Crystal record: Ba2UMnS2O4 (I4/mmm)

Ba2UMnS2O4 was derived from Ba2UMnO6 (Fm-3m) by replacing 33.3% of the O by S in an ordered pattern.

Method
We optimised the atoms and lattice with plane-wave PBEsol in our DFT code, keeping the symmetry. We then ran the hybrid HSE06 (VASP) on the result.

Computing times, on virtual CPUs of a shared AMD EPYC server
Method | k-points | One run
PBEsol (our DFT code) | 5×5×5 | 37 s on 1 CPU
r2SCAN (VASP) | 5×5×5 | not given
r2SCANh (VASP) | 3×3×3 | not given
HSE06 (VASP) | 3×3×3 | not given
One run is the wall time to compute the 10-atom cell from scratch, at fixed geometry with those k-points, plus any analysis of its bands, orbitals and charges, which differs between methods. Semilocal runs correct the energies, forces and stresses of r2SCANh (VASP) and HSE06 (VASP) for a coarse k-mesh, and a single run's time leaves them out.

A machine-learned potential finds that this structure, once disturbed, distorts and gains at least 36 meV per atom. The formation energy's elemental references include antiferromagnetic fcc Mn and the S8 molecule. In compounds of U, Np and Pu the orbital moment opposes the spin and is usually the larger, so a spin moment doesn't compare with a measured moment. Spin-orbit coupling is strong in a 5f shell, and a method leaves it out unless its name or settings say otherwise. Spin-orbit coupling splits 5f bands by about 1 eV, so the gaps, masses and densities of states of a method without it are rough. PBEsol: Without a Hubbard U, the 5f levels lie too near the Fermi level, and PBEsol's volumes for magnetic 5f compounds are typically 4 to 5% below the measured ones. HSE06: A partly filled 5f shell can settle in one of several states, which need not be the lowest, nor the same in every cell. The HSE06 k-mesh is coarse, which can put its gap about 0.1 eV off. Bulk Ba2UMnS2O4 was computed with parallel spins. At its relaxed geometry under PBEsol, the lower of two antiparallel starts ends within 15 meV per magnetic atom, so the true order is left open.

Structure
Tetragonal, I4/mmm (No. 139), with a = 6.062 Å, c = 10.095 Å
O 8h (0.234, 0.234, 0)
S 4e (0, 0, 0.2654)
Mn 2b (0, 0, 1/2)
Ba 4d (0, 1/2, 1/4)
U 2a (0, 0, 0)

Stability
At 0 K, PBEsol finds it unstable, with imaginary vibration at the zone centre (down to 89i cm⁻¹).

Properties
Band gap (eV): PBEsol gives 0.52, HSE06 gives 2.52
Formation energy (eV/atom): PBEsol gives −2.325
Spin moment per atom (μB): PBEsol gives 0.50, HSE06 gives 0.50
Volume per atom (Å³): PBEsol gives 18.55

In PBEsol the conduction edge is mainly U f.